Tetragonal LaPtBi2 from first principles

This crystal was built from LaPdBi2 (P4/nmm) by replacing Pd by Pt.

Method
The geometry is from r2SCAN (our DFT code, 500 eV cutoff) under symmetry constraints. Values from the hybrid HSE06 (our DFT code), PBEsol (our DFT code) and the machine-learned potential SevenNet-l3i5 follow a separate relaxation.

Computing times, on virtual CPUs of a shared AMD EPYC server
Method | k-points | One run
r2SCAN (our DFT code) | 8×8×4 | 86 s on 1 CPU
r2SCAN (VASP) | 8×8×4 | not given
PBEsol (our DFT code) | 8×8×4 | 66 s on 1 CPU
TASK (VASP) | 8×8×4 | not given
MS2 (VASP) | 8×8×4 | not given
HSE06 (our DFT code) | 7×7×3 | 47 s on 6 CPUs
SevenNet-l3i5 | n/a | under 1 s on 1 CPU
One run is the wall time to compute the 8-atom cell from scratch, at fixed geometry with those k-points, plus any analysis of its bands, orbitals and charges, which differs between methods.

A machine-learned potential finds that this structure, once disturbed, distorts and gains at least 11 meV per atom. HSE06 tends to make a metal's bands too wide and its moments too large, so a GGA is often nearer to measurement. The density of states is a broadened average over interpolated bands, and can be 20% or more from the value at the Fermi level itself.

Properties
Property | r2SCAN | HSE06 | PBEsol | SevenNet-l3i5
Formation energy (eV/atom) | −0.777 | −0.850 | −0.713 | −0.727
Volume per atom (Å³) | 27.70 | 27.38 | 26.46 | 27.55
Bulk modulus (GPa) | n/a | n/a | n/a | 58
Density of states at E_F (states/eV per atom) | 0.63 | 0.50 | 0.67 | n/a
Highest phonon at Γ (cm⁻¹) | 123 | 128 | 128 | 111

It has no band gap in r2SCAN, and the states at the Fermi level are mainly Bi p and Pt d. It has none in HSE06 either.

Stability
At 0 K, r2SCAN finds it unstable, with imaginary vibration at the zone centre (down to 52i cm⁻¹).

Structure
Tetragonal, P4/nmm (No. 129, origin choice 1), with a = 4.749 Å, c = 9.825 Å
Pt 2a (0, 0, 0)
La 2c (1/2, 0, 0.230)
Bi 2b (0, 0, 1/2), 2c (0, 1/2, 0.154)